Relaxed structures: Pb2SnSSe2

A uniaxial stress strained Pb2SnSSe2 along [100]. Positive strain is tensile. Indices refer to the conventional cell of the ordered crystal (Immm). The atoms and the rest of the lattice relaxed, so that the only stress is the imposed one.

Pb2SnSSe2 (Immm), -1.5% uniaxial strain along [100], relaxed in PBEsol (VASP):
{"group": "Immm", "cell": {"a": 4.159, "b": 6.005, "c": 12.825}, "sites": [["Pb", "4i", 0, 0, 0.3388], ["S", "2d", 0, 0.5, 0], ["Se", "4j", 0, 0.5, 0.3362], ["Sn", "2a", 0, 0, 0]]}

Pb2SnSSe2 (Immm), -0.75% uniaxial strain along [100], relaxed in PBEsol (VASP):
{"group": "Immm", "cell": {"a": 4.191, "b": 6.004, "c": 12.765}, "sites": [["Pb", "4i", 0, 0, 0.3388], ["S", "2d", 0, 0.5, 0], ["Se", "4j", 0, 0.5, 0.3361], ["Sn", "2a", 0, 0, 0]]}

Pb2SnSSe2 (Immm), +0.75% uniaxial strain along [100], relaxed in PBEsol (VASP):
{"group": "Immm", "cell": {"a": 4.254, "b": 6.0, "c": 12.648}, "sites": [["Pb", "4i", 0, 0, 0.3388], ["S", "2d", 0, 0.5, 0], ["Se", "4j", 0, 0.5, 0.3361], ["Sn", "2a", 0, 0, 0]]}

Pb2SnSSe2 (Immm), +1.5% uniaxial strain along [100], relaxed in PBEsol (VASP):
{"group": "Immm", "cell": {"a": 4.286, "b": 5.999, "c": 12.591}, "sites": [["Pb", "4i", 0, 0, 0.3388], ["S", "2d", 0, 0.5, 0], ["Se", "4j", 0, 0.5, 0.336], ["Sn", "2a", 0, 0, 0]]}

Pb2SnSSe2 (Immm), +1.5% uniaxial strain along [100], other dimensions held, relaxed in PBEsol (VASP):
{"group": "Immm", "cell": {"a": 4.286, "b": 6.002, "c": 12.706}, "sites": [["Pb", "4i", 0, 0, 0.3388], ["S", "2d", 0, 0.5, 0], ["Se", "4j", 0, 0.5, 0.3361], ["Sn", "2a", 0, 0, 0]]}
